Computed properties of LaYNiCu (Amm2)

The starting structure is a calculated one from the Alexandria database (agm005206617).

How was it computed?
We optimised the atoms and lattice with plane-wave r2SCAN in our DFT code, keeping the symmetry. For comparison we relaxed it with PBEsol (our DFT code).

Computing times, on virtual CPUs of a shared AMD EPYC server
Method | k-points | One run
r2SCAN (our DFT code) | 9×11×11 | 1.8 min on 1 CPU
PBEsol (our DFT code) | 9×11×11 | 62 s on 1 CPU
v2-sregTM (VASP) | 9×11×11 | not given
SCAN (VASP) | 9×11×11 | not given
HSE06 (our DFT code) | 7×9×9 | 81 s on 6 CPUs
One run is the wall time to compute the 4-atom cell from scratch, at fixed geometry with those k-points, plus any analysis of its bands, orbitals and charges, which differs between methods.

The properties listed below are for a state with no moment on Ni. The plasma energy is the unscreened one, from the bands' slopes on the Fermi surface, which was sampled on a fine grid of its own, and not on the k-mesh. It is not the plasmon's energy, which is shifted by transitions between bands. Among metals that have been measured, Drude fits to optical data mostly come within 10% of such values for simple and noble metals. They are up to about 40% lower for transition metals and their compounds, and lower still for strongly correlated ones. The mean over directions is a root mean square. The resistivity is only the part that phonons cause in a perfect, ordered crystal, by the Boltzmann equation with harmonic phonons and no thermal expansion. In tests, half of 74 compounds measured 1.1 to 2 times r2SCAN's value, or 1.2 to 2.1 times PBEsol's, in part from their defects. A quarter measured more, carbides often several times as much, and a few about a third less than was computed. With a mean free path under about 3 nm a real metal's resistivity begins to saturate. That is left out, and may be why PBEsol puts titanium's and vanadium's about 25% high. Vanadium's is 60% high in r2SCAN, which makes its coupling too strong. The mean over directions is the inverse of the mean conductivity, and is near a polycrystal's value.

Where are the atoms?
The crystal is orthorhombic (Amm2). Its primitive cell in POSCAR format:
LaYNiCu
1.0
4.3834 0 0
0 1.9048 5.3488
0 -1.9048 5.3488
Ni Cu Y La
1 1 1 1
Direct
0.5 0.4263 0.4263
0 0.2888 0.2888
0.5 0.7273 0.7273
0 0.9994 0.9994

What does the calculation predict?
Method | Formation energy (eV/atom) | Volume per atom (Å³) | Resistivity from phonons at 300 K (mean over directions), in μΩ cm | Drude plasma energy (mean over directions), in eV
r2SCAN | −0.256 | 22.33 | 58.2 | 3.67
PBEsol | −0.259 | 21.41 | 54.2 | 3.62

It has no band gap in r2SCAN. It has none in HSE06 either.

What is known of its stability?
At 0 K, r2SCAN finds no imaginary vibration in a supercell of 192 atoms.